Crystal record: ScInGa2Al4O12 (P1)

ScInGa2Al4O12 was modelled from InGaAl2O6 (Cm; itself made from Al2O3 by substitution) by replacing 50% of the In by Sc in an ordered pattern.

VASP relaxed the cell in PBEsol, with PBE PAW potentials (O, Al, Sc_sv, Ga_d, In_d), a 520 eV cutoff, Gaussian smearing of 0.02 eV. That geometry also served for the hybrid HSEsol (VASP). A copy was also relaxed with the machine-learned potential MACE-MPA-0.

Computing times, on virtual CPUs of a shared server
Method | k-points | One run
PBEsol (VASP) | 4×3×4 | 5 min on 2 CPUs
r2SCAN (VASP) | 4×3×4 | 4.6 min on 8 CPUs
HSEsol (VASP) | 2×2×2 | 7 min on 8 CPUs
MACE-MPA-0 | n/a | 1 s on 1 CPU
One run is the wall time to compute the 20-atom cell from scratch, at fixed geometry with those k-points, plus any analysis of its bands, orbitals and charges, which differs between methods.

The crystal is triclinic (P1). Its primitive cell in extended XYZ format, in Å:
20
Lattice="0.0001 0.0004 -6.1021 1.4173 -5.9765 1.5258 -5.8685 0.0041 -3.0509" pbc="T T T"
O -0.26 -1.867 0.009
O -0.269 -1.865 -3.06
O -4.422 -4.004 -4.626
O -4.422 -4.007 -7.578
O -0.089 -5.889 0.002
O -0.129 -5.892 -3.053
O -4.355 -0.216 -4.581
O -4.344 -0.156 -7.621
O -1.489 -3.832 -4.605
O -1.482 -3.836 -1.497
O -2.726 -1.999 -6.111
O -2.726 -1.974 -3.042
Al -0.063 -4.935 -4.576
Al -0.058 -4.94 -1.527
Al -1.396 -1.835 -4.582
Al -1.382 -1.837 -1.52
Ga -4.426 -1.215 -6.115
Ga -4.428 -1.19 -3.037
Sc -3.033 -4.111 -6.102
In -3.013 -4.12 -3.051

At 0 K, MACE-MPA-0 finds no imaginary vibration at the zone centre.

Band gap (eV): PBEsol gives 3.17, HSEsol gives 4.95
Formation energy (eV/atom): PBEsol gives −2.668, MACE-MPA-0 gives −2.719
Volume per atom (Å³): PBEsol gives 10.70, MACE-MPA-0 gives 11.02
Bulk modulus (GPa): MACE-MPA-0 gives 156

In PBEsol the gap is indirect; the valence edge is mainly O p.